Relaxed structures: GaAlNAs

One point defect at a time was put into GaAlNAs: Al vacancy; Ga vacancy; As-on-Ga antisite. The perfect cell has 36 atoms. Its lattice was held, and the atoms relaxed.

A neutral Al vacancy in GaAlNAs (P3m1), 36-atom cell, relaxed in PBEsol (VASP):
{"group": "R3m", "cell": {"a": 10.561, "c": 17.955}, "sites": [["Al", "3a", 0, 0, 0.6252], ["Al", "3a", 0, 0, 0.961], ["Al", "18c", 0.0002, 0.3258, 0.6275], ["As", "3a", 0, 0, 0.1738], ["As", "3a", 0, 0, 0.4833], ["As", "3a", 0, 0, 0.8217], ["As", "18c", 0.0023, 0.3336, 0.1561], ["Ga", "9b", 0.1039, 0.2077, 0.0924], ["Ga", "9b", 0.1071, 0.5536, 0.0855], ["Ga", "9b", 0.1097, 0.5548, 0.4242], ["N", "9b", 0.0556, 0.5278, 0.9856], ["N", "9b", 0.1097, 0.2193, 0.9835], ["N", "9b", 0.1103, 0.5551, 0.3155]]}

A neutral Ga vacancy in GaAlNAs (P3m1), 36-atom cell, relaxed in PBEsol (VASP):
{"group": "R3m", "cell": {"a": 10.561, "c": 17.955}, "sites": [["Al", "9b", 0.2095, 0.1047, 0.7392], ["Al", "9b", 0.2214, 0.4429, 0.0736], ["Al", "9b", 0.2215, 0.443, 0.7354], ["As", "9b", 0.1751, 0.0875, 0.93], ["As", "9b", 0.2206, 0.4412, 0.2656], ["As", "9b", 0.2215, 0.4431, 0.9352], ["Ga", "3a", 0, 0, 0.2037], ["Ga", "3a", 0, 0, 0.5381], ["Ga", "18c", 0.0108, 0.3416, 0.5378], ["N", "3a", 0, 0, 0.0957], ["N", "3a", 0, 0, 0.4284], ["N", "3a", 0, 0, 0.7521], ["N", "18c", 0.0015, 0.3363, 0.428]]}

A neutral As-on-Ga antisite in GaAlNAs (P3m1), 36-atom cell, relaxed in PBEsol (VASP):
{"group": "R3m", "cell": {"a": 10.561, "c": 17.955}, "sites": [["Al", "9b", 0.2128, 0.1064, 0.7324], ["Al", "9b", 0.221, 0.4419, 0.7431], ["Al", "9b", 0.2221, 0.4443, 0.0728], ["As", "3a", 0, 0, 0.8829], ["As", "9b", 0.2183, 0.4366, 0.6075], ["As", "9b", 0.2208, 0.4417, 0.2622], ["As", "9b", 0.2214, 0.4429, 0.934], ["Ga", "3a", 0, 0, 0.2061], ["Ga", "3a", 0, 0, 0.5361], ["Ga", "18c", 0.0004, 0.3298, 0.8694], ["N", "3a", 0, 0, 0.0965], ["N", "3a", 0, 0, 0.4261], ["N", "3a", 0, 0, 0.7363], ["N", "18c", 0.0034, 0.3364, 0.4273]]}
